Relaxed structures: Ga2SbAs

In Ga2SbAs, one As atom in 8 was replaced by P, Ge or Te. All runs used one cell of 32 atoms, in which the atoms and the lattice relaxed.

P substituting for As in Ga2SbAs (P-4m2), 1 in 8, relaxed in PBEsol (VASP):
{"group": "I-42m", "cell": {"a": 11.749, "c": 11.776}, "sites": [["As", "2b", 0, 0, 0.5], ["As", "4c", 0, 0.5, 0], ["As", "8i", 0.2485, 0.2485, 0.9999], ["Ga", "8i", 0.121, 0.121, 0.8868], ["Ga", "8i", 0.1258, 0.1258, 0.3839], ["Ga", "16j", 0.1253, 0.3747, 0.6167], ["P", "2a", 0, 0, 0], ["Sb", "16j", 0.0002, 0.249, 0.7507]]}

Ge substituting for As in Ga2SbAs (P-4m2), 1 in 8, relaxed in PBEsol (VASP):
{"group": "I-42m", "cell": {"a": 11.762, "c": 11.814}, "sites": [["As", "2b", 0, 0, 0.5], ["As", "4c", 0, 0.5, 0], ["As", "8i", 0.2495, 0.2495, 0.4988], ["Ga", "8i", 0.1234, 0.1234, 0.8868], ["Ga", "8i", 0.1245, 0.1245, 0.3831], ["Ga", "16j", 0.1247, 0.3744, 0.1159], ["Ge", "2a", 0, 0, 0], ["Sb", "16j", 0.0015, 0.2498, 0.7502]]}

Te substituting for As in Ga2SbAs (P-4m2), 1 in 8, relaxed in PBEsol (VASP):
{"group": "I-42m", "cell": {"a": 11.904, "c": 11.855}, "sites": [["As", "2b", 0, 0, 0.5], ["As", "4c", 0, 0.5, 0], ["As", "8i", 0.2464, 0.2464, 0.5016], ["Ga", "8i", 0.1232, 0.1232, 0.3838], ["Ga", "8i", 0.1371, 0.1371, 0.8742], ["Ga", "16j", 0.1237, 0.3756, 0.615], ["Sb", "16j", 0.0017, 0.2522, 0.2513], ["Te", "2a", 0, 0, 0]]}
